Relaxed structures: Fe3Co4

In Fe3Co4, every Fe atom was replaced by Al or Mn. Each began in the structure of Fe3Co4, and the atoms and the lattice relaxed within its symmetry.

Al3Co4 (R-3m), held on the lattice of Fe3Co4, spin-polarized, relaxed in LDA:
{"group": "R-3m", "cell": {"a": 2.383, "c": 40.94}, "sites": [["Al", "3b", 0, 0, 0.5], ["Al", "6c", 0, 0, 0.0713], ["Co", "6c", 0, 0, 0.2149], ["Co", "6c", 0, 0, 0.3568]]}
